Magnetic moments of Li2Fe2TeO6 (C2/m)

The starting structure is that of Li2Cu2TeO6 (C2/m), with Cu replaced by Fe.

VASP relaxed the atoms and the lattice in PBE+U, with PBE PAW potentials (Li_sv, O, Fe_pv, Te), a 520 eV cutoff, Gaussian smearing of 0.05 eV, U = 5.3 eV on Fe d and 5×5×2 k-points along the computed cell's own vectors. r2SCAN was run once at that geometry, with no U, from the same starting spins. The spins are collinear and spin–orbit coupling is left out, so no moment has an orbital part. An atom's moment is the part within a sphere round it, so the atoms' moments needn't add up to the cell's. In a test, such moments on V to Ni lay typically 0.2 to 0.4 μB from measured ordered moments. In a test, a search of spin orders like the one below ended with antiparallel spins for three in four known antiferromagnets, and with parallel ones for seven in eight ferromagnets.

Computing times, on virtual CPUs of a shared Intel Xeon server
Method | k-points | Work | Runs | Total CPU time
PBE+U (VASP) | 5×5×2 | 1 cell of 22 atoms, relaxed | 16 | 9.2 h
r2SCAN (VASP) | 5×5×2 | 1 cell of 22 atoms, fixed geometry | 1 | 64 min
A total includes any relaxation, mostly from another method's geometry, and further runs for band edges, spin states, other properties or references, whose cells and meshes can differ.

The PBE+U formation energy is against the pure elements, each relaxed by the same method but with no U on Fe. It includes the fitted corrections of Wang et al. (2021) that the Materials Project uses: −0.687 eV for each O and −2.256 eV for each Fe. In a test on known compounds, such values lay typically 0.05 eV per atom from measured enthalpies, and over 0.18 in one case of ten. It doesn't show whether the crystal is stable against other compounds.

Net spin moment of the 22-atom cell: PBE+U gives 0.00 μB, r2SCAN gives 0.00 μB
Formation energy: PBE+U gives −1.792 eV/atom
Volume: PBE+U gives 11.53 Å³ per atom

In PBE+U the state given has antiparallel spins that cancel, and a gap at the computed k-points. Its spins started with sizes of 5 μB on Fe. The cell was doubled to hold this order. The crystal was first relaxed from a start with parallel spins, and two other patterns of signs were then tried at that geometry. The lower lay 14 meV per atom of Fe below the first state, so it was relaxed in its turn and is the one given. The first had parallel spins, with a net moment of 16.00 μB for this cell. An order that wasn't tried may lie lower. The relaxation kept the symmetry of the atoms and their starting spins. Any distortions of under 0.02 Å were then averaged out.

The crystal is monoclinic (C2/m). Its 22-atom cell in fractional coordinates:
a, b, c = 5.366, 5.403, 10.36 Å; α, β, γ = 83.45°, 76.73°, 60.22°
Li 0.1003 0.2994 0.75
Li 0.3997 0.7006 0.75
Li 0.6003 0.2994 0.25
Li 0.8997 0.7006 0.25
O 0.1592 0 0.6146
O 0.3408 0 0.8854
O 0.4511 0.3084 0.6067
O 0.7595 0.6916 0.6067
O 0.0489 0.6916 0.8933
O 0.7405 0.3084 0.8933
O 0.6592 0 0.1146
O 0.8408 0 0.3854
O 0.9511 0.3084 0.1067
O 0.2595 0.6916 0.1067
O 0.5489 0.6916 0.3933
O 0.2405 0.3084 0.3933
Fe 0.3342 0.3316 0
Fe 0.6658 0.6684 0
Fe 0.8342 0.3316 0.5
Fe 0.1658 0.6684 0.5
Te 0 0 0
Te 0.5 0 0.5

Spin moments in μB, in the same order of atoms:
PBE+U: 0.00 0.00 0.00 0.00 0.00 0.00 0.00 0.00 0.00 0.00 0.00 0.00 0.00 0.00 0.00 0.00 3.74 −3.74 −3.74 3.74 0.00 0.00
r2SCAN: 0.00 0.00 0.00 0.00 0.00 0.00 0.00 0.00 0.00 0.00 0.00 0.00 0.00 0.00 0.00 0.00 3.68 −3.68 −3.68 3.68 0.00 0.00